Relaxed structures: W4GeSi7

In W4GeSi7, one Si atom in 28 (site 4 of 5) was replaced by Al, Ga or As. All runs used one cell of 48 atoms, in which the atoms and the lattice relaxed.

W4GeSi7 (P4mm), relaxed in PBEsol:
{"group": "P4mm", "cell": {"a": 4.549, "c": 7.861}, "sites": [["Ge", "1a", 0, 0, 0.8339], ["Si", "1a", 0, 0, 0.168], ["Si", "1b", 0.5, 0.5, 0.166], ["Si", "1b", 0.5, 0.5, 0.8363], ["Si", "2c", 0, 0.5, 0.3341], ["Si", "2c", 0, 0.5, 0.6622], ["W", "1a", 0, 0, 0.4968], ["W", "1b", 0.5, 0.5, 0.5008], ["W", "2c", 0, 0.5, 0.0028]]}

W4GeSi7 (P4mm), relaxed in HSE06:
{"group": "P4mm", "cell": {"a": 4.554, "c": 7.844}, "sites": [["Ge", "1a", 0, 0, 0.8343], ["Si", "1a", 0, 0, 0.1674], ["Si", "1b", 0.5, 0.5, 0.1655], ["Si", "1b", 0.5, 0.5, 0.8369], ["Si", "2c", 0, 0.5, 0.3346], ["Si", "2c", 0, 0.5, 0.6616], ["W", "1a", 0, 0, 0.4969], ["W", "1b", 0.5, 0.5, 0.5007], ["W", "2c", 0, 0.5, 0.0029]]}

Al substituting for Si (site 4 of 5) in W4GeSi7 (P4mm), 1 in 28, relaxed in r2SCAN:
{"group": "I4mm", "cell": {"a": 9.122, "c": 15.759}, "sites": [["Al", "2a", 0, 0, 0.3335], ["Ge", "8c", 0.2485, 0.2485, 0.3329], ["Si", "2a", 0, 0, 0.1689], ["Si", "2a", 0, 0, 0.6674], ["Si", "2a", 0, 0, 0.8319], ["Si", "4b", 0, 0.5, 0.1668], ["Si", "4b", 0, 0.5, 0.3319], ["Si", "8c", 0.2499, 0.2499, 0.6656], ["Si", "8d", 0, 0.2493, 0.4194], ["Si", "8d", 0, 0.2496, 0.0829], ["Si", "8d", 0, 0.2499, 0.9188], ["Si", "8d", 0, 0.2503, 0.5832], ["W", "2a", 0, 0, 0.0001], ["W", "2a", 0, 0, 0.502], ["W", "4b", 0, 0.5, 0.4994], ["W", "8c", 0.2497, 0.2497, 0.0015], ["W", "8d", 0, 0.2493, 0.7488], ["W", "8d", 0, 0.254, 0.2469]]}

Al substituting for Si (site 4 of 5) in W4GeSi7 (P4mm), 1 in 28, relaxed in PBEsol:
{"group": "I4mm", "cell": {"a": 9.094, "c": 15.778}, "sites": [["Al", "2a", 0, 0, 0.3336], ["Ge", "8c", 0.2487, 0.2487, 0.333], ["Si", "2a", 0, 0, 0.1689], ["Si", "2a", 0, 0, 0.6672], ["Si", "2a", 0, 0, 0.8322], ["Si", "4b", 0, 0.5, 0.1666], ["Si", "4b", 0, 0.5, 0.3322], ["Si", "8c", 0.2499, 0.2499, 0.6656], ["Si", "8d", 0, 0.2494, 0.4192], ["Si", "8d", 0, 0.2495, 0.083], ["Si", "8d", 0, 0.2499, 0.9186], ["Si", "8d", 0, 0.2503, 0.5833], ["W", "2a", 0, 0, 0.0001], ["W", "2a", 0, 0, 0.5019], ["W", "4b", 0, 0.5, 0.4994], ["W", "8c", 0.2497, 0.2497, 0.0015], ["W", "8d", 0, 0.2493, 0.7488], ["W", "8d", 0, 0.2541, 0.2469]]}

Al substituting for Si (site 4 of 5) in W4GeSi7 (P4mm), 1 in 28, relaxed in HSE06:
{"group": "I4mm", "cell": {"a": 9.103, "c": 15.75}, "sites": [["Al", "2a", 0, 0, 0.3334], ["Ge", "8c", 0.2486, 0.2486, 0.3328], ["Si", "2a", 0, 0, 0.1691], ["Si", "2a", 0, 0, 0.6674], ["Si", "2a", 0, 0, 0.8318], ["Si", "4b", 0, 0.5, 0.1669], ["Si", "4b", 0, 0.5, 0.3318], ["Si", "8c", 0.2499, 0.2499, 0.6659], ["Si", "8d", 0, 0.2493, 0.4195], ["Si", "8d", 0, 0.2495, 0.0828], ["Si", "8d", 0, 0.2499, 0.9188], ["Si", "8d", 0, 0.2503, 0.5831], ["W", "2a", 0, 0, 0.0001], ["W", "2a", 0, 0, 0.502], ["W", "4b", 0, 0.5, 0.4994], ["W", "8c", 0.2497, 0.2497, 0.0015], ["W", "8d", 0, 0.2492, 0.7488], ["W", "8d", 0, 0.2541, 0.2469]]}

Ga substituting for Si (site 4 of 5) in W4GeSi7 (P4mm), 1 in 28, relaxed in r2SCAN:
{"group": "I4mm", "cell": {"a": 9.123, "c": 15.759}, "sites": [["Ga", "2a", 0, 0, 0.3336], ["Ge", "8c", 0.2488, 0.2488, 0.3328], ["Si", "2a", 0, 0, 0.1684], ["Si", "2a", 0, 0, 0.6673], ["Si", "2a", 0, 0, 0.8319], ["Si", "4b", 0, 0.5, 0.1666], ["Si", "4b", 0, 0.5, 0.3317], ["Si", "8c", 0.25, 0.25, 0.1657], ["Si", "8d", 0, 0.2498, 0.0829], ["Si", "8d", 0, 0.2499, 0.9188], ["Si", "8d", 0, 0.25, 0.5832], ["Si", "8d", 0, 0.2503, 0.4195], ["W", "2a", 0, 0, 0.5024], ["W", "2a", 0, 0, 0.9999], ["W", "4b", 0, 0.5, 0.4996], ["W", "8c", 0.2498, 0.2498, 0.0014], ["W", "8d", 0, 0.2494, 0.7487], ["W", "8d", 0, 0.2542, 0.2469]]}

Ga substituting for Si (site 4 of 5) in W4GeSi7 (P4mm), 1 in 28, relaxed in PBEsol:
{"group": "I4mm", "cell": {"a": 9.095, "c": 15.777}, "sites": [["Ga", "2a", 0, 0, 0.3337], ["Ge", "8c", 0.2489, 0.2489, 0.3329], ["Si", "2a", 0, 0, 0.1683], ["Si", "2a", 0, 0, 0.6672], ["Si", "2a", 0, 0, 0.8321], ["Si", "4b", 0, 0.5, 0.1665], ["Si", "4b", 0, 0.5, 0.332], ["Si", "8c", 0.25, 0.25, 0.1657], ["Si", "8d", 0, 0.2498, 0.083], ["Si", "8d", 0, 0.2499, 0.9186], ["Si", "8d", 0, 0.25, "7/12"], ["Si", "8d", 0, 0.2502, 0.4193], ["W", "2a", 0, 0, 0.5023], ["W", "2a", 0, 0, 0.9999], ["W", "4b", 0, 0.5, 0.4996], ["W", "8c", 0.2498, 0.2498, 0.0015], ["W", "8d", 0, 0.2494, 0.7488], ["W", "8d", 0, 0.2541, 0.247]]}

Ga substituting for Si (site 4 of 5) in W4GeSi7 (P4mm), 1 in 28, relaxed in HSE06:
{"group": "I4mm", "cell": {"a": 9.105, "c": 15.751}, "sites": [["Ga", "2a", 0, 0, 0.3336], ["Ge", "8c", 0.2488, 0.2488, 0.3327], ["Si", "2a", 0, 0, 0.1685], ["Si", "2a", 0, 0, 0.6674], ["Si", "2a", 0, 0, 0.8318], ["Si", "4b", 0, 0.5, 0.1667], ["Si", "4b", 0, 0.5, 0.3317], ["Si", "8c", 0.25, 0.25, 0.6659], ["Si", "8d", 0, 0.2498, 0.0828], ["Si", "8d", 0, 0.2499, 0.9189], ["Si", "8d", 0, 0.25, 0.5831], ["Si", "8d", 0, 0.2503, 0.4196], ["W", "2a", 0, 0, 0.5024], ["W", "2a", 0, 0, 0], ["W", "4b", 0, 0.5, 0.4995], ["W", "8c", 0.2498, 0.2498, 0.0014], ["W", "8d", 0, 0.2493, 0.7488], ["W", "8d", 0, 0.2543, 0.2469]]}

As substituting for Si (site 4 of 5) in W4GeSi7 (P4mm), 1 in 28, relaxed in r2SCAN:
{"group": "I4mm", "cell": {"a": 9.143, "c": 15.716}, "sites": [["As", "2a", 0, 0, 0.3315], ["Ge", "8c", 0.2493, 0.2493, 0.8326], ["Si", "2a", 0, 0, 0.1633], ["Si", "2a", 0, 0, 0.6674], ["Si", "2a", 0, 0, 0.8311], ["Si", "4b", 0, 0.5, 0.1669], ["Si", "4b", 0, 0.5, 0.331], ["Si", "8c", 0.25, 0.25, 0.6661], ["Si", "8d", 0, 0.2489, 0.5833], ["Si", "8d", 0, 0.2497, 0.9191], ["Si", "8d", 0, 0.2507, 0.0826], ["Si", "8d", 0, 0.2555, 0.4207], ["W", "2a", 0, 0, 0.5004], ["W", "2a", 0, 0, 0.9991], ["W", "4b", 0, 0.5, 0], ["W", "8c", 0.2497, 0.2497, 0.5015], ["W", "8d", 0, 0.2499, 0.2484], ["W", "8d", 0, 0.2504, 0.7485]]}

As substituting for Si (site 4 of 5) in W4GeSi7 (P4mm), 1 in 28, relaxed in PBEsol:
{"group": "I4mm", "cell": {"a": 9.112, "c": 15.74}, "sites": [["As", "2a", 0, 0, 0.3319], ["Ge", "8c", 0.2494, 0.2494, 0.8329], ["Si", "2a", 0, 0, 0.1634], ["Si", "2a", 0, 0, 0.6672], ["Si", "2a", 0, 0, 0.8314], ["Si", "4b", 0, 0.5, 0.1667], ["Si", "4b", 0, 0.5, 0.3313], ["Si", "8c", 0.25, 0.25, 0.666], ["Si", "8d", 0, 0.249, 0.5833], ["Si", "8d", 0, 0.2497, 0.9189], ["Si", "8d", 0, 0.2507, 0.0827], ["Si", "8d", 0, 0.2551, 0.4204], ["W", "2a", 0, 0, 0.5003], ["W", "2a", 0, 0, 0.9991], ["W", "4b", 0, 0.5, 0.4999], ["W", "8c", 0.2497, 0.2497, 0.5015], ["W", "8d", 0, 0.2499, 0.2484], ["W", "8d", 0, 0.2504, 0.7485]]}

As substituting for Si (site 4 of 5) in W4GeSi7 (P4mm), 1 in 28, relaxed in HSE06:
{"group": "I4mm", "cell": {"a": 9.123, "c": 15.702}, "sites": [["As", "2a", 0, 0, 0.3315], ["Ge", "8c", 0.2493, 0.2493, 0.8326], ["Si", "2a", 0, 0, 0.1635], ["Si", "2a", 0, 0, 0.6675], ["Si", "2a", 0, 0, 0.8311], ["Si", "4b", 0, 0.5, 0.167], ["Si", "4b", 0, 0.5, 0.3309], ["Si", "8c", 0.2499, 0.2499, 0.6663], ["Si", "8d", 0, 0.2489, 0.5831], ["Si", "8d", 0, 0.2497, 0.9192], ["Si", "8d", 0, 0.2507, 0.0825], ["Si", "8d", 0, 0.2553, 0.4206], ["W", "2a", 0, 0, 0.5002], ["W", "2a", 0, 0, 0.999], ["W", "4b", 0, 0.5, 0.5], ["W", "8c", 0.2497, 0.2497, 0.5015], ["W", "8d", 0, 0.2496, 0.2485], ["W", "8d", 0, 0.2504, 0.7485]]}
